Relaxed structures: Cs3Au2I

In Cs3Au2I, a fraction x of the Au atoms was replaced by Ag. Every composition used one cell of 12 atoms with 4 of these sites, and the atoms and the lattice relaxed.

Cs6AgAu3I2 (C2), relaxed in PBEsol (VASP):
{"group": "C2", "cell": {"a": 9.032, "b": 15.627, "c": 9.013, "beta": 109.48}, "sites": [["Ag", "2b", 0, 0.2495, 0.5], ["Au", "2a", 0, 0.0808, 0], ["Au", "2a", 0, 0.4153, 0], ["Au", "2b", 0, 0.5876, 0.5], ["Cs", "4c", 0.238, 0.2443, 0.2446], ["Cs", "4c", 0.2385, 0.4263, 0.7524], ["Cs", "4c", 0.2442, 0.5794, 0.2457], ["I", "2a", 0, 0.7551, 0], ["I", "2b", 0, 0.9118, 0.5]]}

Cs6AgAu3I2 (C2), relaxed in r2SCAN (VASP):
{"group": "C2", "cell": {"a": 9.22, "b": 15.95, "c": 9.197, "beta": 109.46}, "sites": [["Ag", "2b", 0, 0.2496, 0.5], ["Au", "2a", 0, 0.0813, 0], ["Au", "2a", 0, 0.4152, 0], ["Au", "2b", 0, 0.5871, 0.5], ["Cs", "4c", 0.2388, 0.2445, 0.2451], ["Cs", "4c", 0.2392, 0.426, 0.7528], ["Cs", "4c", 0.2443, 0.5795, 0.2458], ["I", "2a", 0, 0.7545, 0], ["I", "2b", 0, 0.9123, 0.5]]}

Cs3AgAuI (C2/c), relaxed in PBEsol (VASP):
{"group": "C2/c", "cell": {"a": 9.078, "b": 15.766, "c": 9.061, "beta": 109.3}, "sites": [["Ag", "4e", 0, 0.2442, 0.75], ["Au", "4e", 0, 0.4145, 0.25], ["Cs", "4d", 0.25, 0.25, 0.5], ["Cs", "8f", 0.232, 0.4186, 0.9968], ["I", "4e", 0, 0.0806, 0.25]]}

Cs3AgAuI (C2/c), relaxed in r2SCAN (VASP):
{"group": "C2/c", "cell": {"a": 9.265, "b": 16.099, "c": 9.252, "beta": 109.33}, "sites": [["Ag", "4e", 0, 0.2451, 0.75], ["Au", "4e", 0, 0.4145, 0.25], ["Cs", "4d", 0.25, 0.25, 0.5], ["Cs", "8f", 0.2331, 0.4187, 0.9975], ["I", "4e", 0, 0.0811, 0.25]]}

Cs6Ag3AuI2 (C2), relaxed in PBEsol (VASP):
{"group": "C2", "cell": {"a": 9.152, "b": 15.871, "c": 9.134, "beta": 109.39}, "sites": [["Ag", "2a", 0, 0.0885, 0], ["Ag", "2a", 0, 0.747, 0], ["Ag", "2b", 0, 0.5807, 0.5], ["Au", "2b", 0, 0.9169, 0.5], ["Cs", "4c", 0.2382, 0.7525, 0.7436], ["Cs", "4c", 0.2386, 0.9184, 0.2519], ["Cs", "4c", 0.2438, 0.0792, 0.745], ["I", "2a", 0, 0.4147, 0], ["I", "2b", 0, 0.2522, 0.5]]}

Cs6Ag3AuI2 (C2), relaxed in r2SCAN (VASP):
{"group": "C2", "cell": {"a": 9.345, "b": 16.205, "c": 9.323, "beta": 109.4}, "sites": [["Ag", "2a", 0, 0.0877, 0], ["Ag", "2a", 0, 0.7472, 0], ["Ag", "2b", 0, 0.5813, 0.5], ["Au", "2b", 0, 0.9169, 0.5], ["Cs", "4c", 0.2391, 0.7525, 0.7443], ["Cs", "4c", 0.2396, 0.9182, 0.2523], ["Cs", "4c", 0.2439, 0.0793, 0.7452], ["I", "2a", 0, 0.4151, 0], ["I", "2b", 0, 0.2518, 0.5]]}

Cs3Ag2I (C2/c), relaxed in PBEsol (VASP):
{"group": "C2/c", "cell": {"a": 9.237, "b": 15.975, "c": 9.202, "beta": 109.5}, "sites": [["Ag", "4e", 0, 0.248, 0.75], ["Ag", "4e", 0, 0.4165, 0.25], ["Cs", "4d", 0.25, 0.25, 0.5], ["Cs", "8f", 0.2453, 0.4152, 0.9989], ["I", "4e", 0, 0.0817, 0.25]]}

Cs3Ag2I (C2/c), relaxed in r2SCAN (VASP):
{"group": "C2/c", "cell": {"a": 9.431, "b": 16.309, "c": 9.398, "beta": 109.48}, "sites": [["Ag", "4e", 0, 0.2485, 0.75], ["Ag", "4e", 0, 0.4166, 0.25], ["Cs", "4d", 0.25, 0.25, 0.5], ["Cs", "8f", 0.246, 0.4154, 0.9992], ["I", "4e", 0, 0.0821, 0.25]]}
